Relaxed structures: VIr

In VIr, one V atom in 16 was replaced by Nb or W. All runs used one cell of 32 atoms, in which the atoms and the lattice relaxed.

VIr (P4/mmm), relaxed in BEEF-vdW (VASP):
{"group": "P4/mmm", "cell": {"a": 2.756, "c": 3.675}, "sites": [["Ir", "1d", 0.5, 0.5, 0.5], ["V", "1a", 0, 0, 0]]}

Nb substituting for V in VIr (P4/mmm), 1 in 16, relaxed in r2SCAN (our DFT code):
{"group": "I4/mmm", "cell": {"a": 7.767, "c": 14.639}, "sites": [["Ir", "16n", 0, 0.2496, 0.3727], ["Ir", "16n", 0, 0.2534, 0.1263], ["Nb", "2a", 0, 0, 0], ["V", "2b", 0, 0, 0.5], ["V", "4c", 0, 0.5, 0], ["V", "4d", 0, 0.5, 0.25], ["V", "4e", 0, 0, 0.2486], ["V", "8f", 0.25, 0.25, 0.25], ["V", "8h", 0.2386, 0.2386, 0.5]]}

Nb substituting for V in VIr (P4/mmm), 1 in 16, relaxed in PBEsol (our DFT code):
{"group": "I4/mmm", "cell": {"a": 7.709, "c": 14.638}, "sites": [["Ir", "16n", 0, 0.2495, 0.3736], ["Ir", "16n", 0, 0.2533, 0.1269], ["Nb", "2a", 0, 0, 0], ["V", "2b", 0, 0, 0.5], ["V", "4c", 0, 0.5, 0], ["V", "4d", 0, 0.5, 0.25], ["V", "4e", 0, 0, 0.2488], ["V", "8f", 0.25, 0.25, 0.25], ["V", "8h", 0.241, 0.241, 0.5]]}

Nb substituting for V in VIr (P4/mmm), 1 in 16, relaxed in BEEF-vdW (VASP):
{"group": "I4/mmm", "cell": {"a": 7.817, "c": 14.774}, "sites": [["Ir", "16n", 0, 0.2496, 0.3734], ["Ir", "16n", 0, 0.2532, 0.1266], ["Nb", "2a", 0, 0, 0], ["V", "2b", 0, 0, 0.5], ["V", "4c", 0, 0.5, 0], ["V", "4d", 0, 0.5, 0.25], ["V", "4e", 0, 0, 0.2488], ["V", "8f", 0.25, 0.25, 0.25], ["V", "8h", 0.2406, 0.2406, 0.5]]}

Nb substituting for V in VIr (P4/mmm), 1 in 16, relaxed in HSE06 (our DFT code):
{"group": "I4/mmm", "cell": {"a": 7.73, "c": 14.572}, "sites": [["Ir", "16n", 0, 0.2497, 0.3711], ["Ir", "16n", 0, 0.2533, 0.1248], ["Nb", "2a", 0, 0, 0], ["V", "2b", 0, 0, 0.5], ["V", "4c", 0, 0.5, 0], ["V", "4d", 0, 0.5, 0.25], ["V", "4e", 0, 0, 0.248], ["V", "8f", 0.25, 0.25, 0.25], ["V", "8h", 0.2337, 0.2337, 0.5]]}

W substituting for V in VIr (P4/mmm), 1 in 16, relaxed in r2SCAN (our DFT code):
{"group": "I4/mmm", "cell": {"a": 7.746, "c": 14.646}, "sites": [["Ir", "16n", 0, 0.2502, 0.3763], ["Ir", "16n", 0, 0.2513, 0.1278], ["V", "2b", 0, 0, 0.5], ["V", "4c", 0, 0.5, 0], ["V", "4d", 0, 0.5, 0.25], ["V", "4e", 0, 0, 0.2518], ["V", "8f", 0.25, 0.25, 0.25], ["V", "8h", 0.2475, 0.2475, 0], ["W", "2a", 0, 0, 0]]}

W substituting for V in VIr (P4/mmm), 1 in 16, relaxed in PBEsol (our DFT code):
{"group": "I4/mmm", "cell": {"a": 7.69, "c": 14.649}, "sites": [["Ir", "16n", 0, 0.2502, 0.3754], ["Ir", "16n", 0, 0.2515, 0.1271], ["V", "2b", 0, 0, 0.5], ["V", "4c", 0, 0.5, 0], ["V", "4d", 0, 0.5, 0.25], ["V", "4e", 0, 0, 0.2514], ["V", "8f", 0.25, 0.25, 0.25], ["V", "8h", 0.2499, 0.2499, 0], ["W", "2a", 0, 0, 0]]}

W substituting for V in VIr (P4/mmm), 1 in 16, relaxed in BEEF-vdW (VASP):
{"group": "I4/mmm", "cell": {"a": 7.798, "c": 14.783}, "sites": [["Ir", "16n", 0, 0.2502, 0.3755], ["Ir", "16n", 0, 0.2514, 0.1271], ["V", "2b", 0, 0, 0.5], ["V", "4c", 0, 0.5, 0], ["V", "4d", 0, 0.5, 0.25], ["V", "4e", 0, 0, 0.2514], ["V", "8f", 0.25, 0.25, 0.25], ["V", "8h", 0.2496, 0.2496, 0], ["W", "2a", 0, 0, 0]]}

W substituting for V in VIr (P4/mmm), 1 in 16, relaxed in r2SCAN+SOC (our DFT code):
{"group": "I4/mmm", "cell": {"a": 7.734, "c": 14.681}, "sites": [["Ir", "16n", 0, 0.2502, 0.3761], ["Ir", "16n", 0, 0.2513, 0.1277], ["V", "2b", 0, 0, 0.5], ["V", "4c", 0, 0.5, 0], ["V", "4d", 0, 0.5, 0.25], ["V", "4e", 0, 0, 0.2518], ["V", "8f", 0.25, 0.25, 0.25], ["V", "8h", 0.2479, 0.2479, 0], ["W", "2a", 0, 0, 0]]}

W substituting for V in VIr (P4/mmm), 1 in 16, relaxed in HSE06 (our DFT code):
{"group": "I4/mmm", "cell": {"a": 7.713, "c": 14.579}, "sites": [["Ir", "16n", 0, 0.25, 0.3799], ["Ir", "16n", 0, 0.2512, 0.1296], ["V", "2b", 0, 0, 0.5], ["V", "4c", 0, 0.5, 0], ["V", "4d", 0, 0.5, 0.25], ["V", "4e", 0, 0, 0.2531], ["V", "8f", 0.25, 0.25, 0.25], ["V", "8h", 0.2398, 0.2398, 0], ["W", "2a", 0, 0, 0]]}
